Computed properties of In7As4Sb3 (R3)

The starting structure is that of InAs (F-43m), with 3/7 of the As replaced by Sb in one ordered arrangement.

How was it computed?
The geometry is from r2SCAN (our DFT code, 500 eV cutoff) under symmetry constraints. Values from PBEsol (our DFT code), the machine-learned potential PET-OMat-S and optPBE-vdW (VASP) follow a separate relaxation.

Computing times, on virtual CPUs of a shared Intel Xeon server
Method | k-points | One run
r2SCAN (our DFT code) | 4×4×4 | 2.8 min on 2 CPUs
r2SCAN (VASP) | 4×4×4 | not given
PBEsol (our DFT code) | 4×4×4 | 97 s on 2 CPUs
optPBE-vdW (VASP) | 4×4×4 | not given
r2SCAN+SOC (our DFT code) | 4×4×4 | 3 min on 4 CPUs
HSE06 (our DFT code) | 2×2×2 | 84 s on 2 CPUs
PET-OMat-S | n/a | under 1 s on 1 CPU
One run is the wall time to compute the 14-atom cell from scratch, at fixed geometry with those k-points, plus any analysis of its bands, orbitals and charges, which differs between methods. Semilocal runs correct the energies, forces and stresses of HSE06 (our DFT code) for a coarse k-mesh, and a single run's time leaves them out.

The hardness isn't simulated, but is estimated as 0.151 times the shear modulus, by Teter's empirical rule. In tests on known covalent crystals, that was typically within 20% of the measured hardness, and at times 50% off. It leaves out the hardening of real samples by alloying, dopants and other defects. optPBE-vdW is a nonlocal van der Waals functional whose exchange was fitted to molecular dimers.

Where are the atoms?
The crystal is trigonal (R3). Its primitive cell in POSCAR format:
In7As4Sb3
1.0
5.8916 3.4015 3.6378
-5.8916 3.4015 3.6378
0 -6.803 3.6378
As In Sb
4 7 3
Direct
0.4317 0.2882 0.0052
0.5608 0.5608 0.5608
0.2882 0.0052 0.4317
0.0052 0.4317 0.2882
0.1958 0.0482 0.7508
0.8802 0.469 0.5899
0.5899 0.8802 0.469
0.3164 0.3164 0.3164
0.0482 0.7508 0.1958
0.7508 0.1958 0.0482
0.469 0.5899 0.8802
0.1448 0.714 0.8552
0.8552 0.1448 0.714
0.714 0.8552 0.1448

What does the calculation predict?
Method | Formation energy (eV/atom) | Bulk modulus (GPa) | Vickers hardness estimate (GPa) | Shear modulus (GPa)
r2SCAN | −0.315 | n/a | n/a | n/a
PBEsol | −0.133 | 49 | 3.5 | 23
PET-OMat-S | −0.174 | 43 | 3.3 | 22
optPBE-vdW | −0.160 | n/a | n/a | n/a

What is known of its stability?
At 0 K, PBEsol finds no imaginary vibration at the zone centre.